Au4In4SnBi3 (Pm)

Au4In4SnBi3 was built from AuInBi (C2/m) by replacing 25% of the Bi by Sn in an ordered pattern.

Method
We optimised the atoms and lattice with plane-wave r2SCAN, keeping the symmetry. For comparison we relaxed it with the hybrid HSEsol and PBEsol.

Computing times, on virtual CPUs of a shared AMD EPYC server
Method | k-points | One run
r2SCAN | 11×6×6 | 2.8 min on 4 CPUs
PBEsol | 11×6×6 | 3.3 min on 2 CPUs
HSEsol | 10×6×6 | 2.7 min on 16 CPUs
One run is the wall time to compute the 12-atom cell from scratch, at fixed geometry with those k-points, plus any analysis of its bands, orbitals and charges, which differs between methods.

HSEsol tends to make a metal's bands too wide and its moments too large, so a GGA is often nearer to measurement. HSEsol is HSE06's screened hybrid on PBEsol in place of PBE. The density of states is a broadened average over interpolated bands, and can be 20% or more from the value at the Fermi level itself. The k-mesh alone changes the proportions of a cell here by 1.6%, so axial ratios and single lattice constants are uncertain by about that much.

Structure
The crystal is monoclinic (Pm). Its primitive cell in extended XYZ format, in Å:
12
Lattice="-3.9198 2.2635 0.0712 3.9487 6.8386 -0.0123 -1.5079 -2.3363 -8.7504" pbc="T T T"
In 2.559 4.538 -3.399
In -1.363 2.272 -3.355
In -0.126 -0.049 -5.376
In -0.103 4.517 -5.364
Au 2.516 4.555 -6.312
Au -1.45 2.211 -6.214
Au -0.058 -0.02 -2.538
Au -0.045 4.526 -2.477
Sn -2.753 -0.007 -7.448
Bi 1.169 2.262 -7.557
Bi 1.294 6.804 -1.175
Bi 1.246 2.195 -1.147

Stability
At 0 K, PBEsol finds no imaginary vibration at the zone centre. Its r2SCAN energy of mixing from AuInBi and AuInSn in the R-3m structure is +4 meV/atom.

Properties
Property | r2SCAN | HSEsol | PBEsol
Formation energy (eV/atom) | −0.144 | n/a | −0.136
Volume per atom (Å³) | 26.08 | 25.09 | 25.30
Bulk modulus (GPa) | 49 | n/a | 60
Density of states within 0.4 eV of E_F (states/eV per atom) | 0.38 | 0.33 | 0.40
Shear modulus (GPa) | 11 | n/a | 13
Debye temperature from elasticity (K) | 115 | n/a | 127

It has no band gap in r2SCAN. It has none in HSEsol either.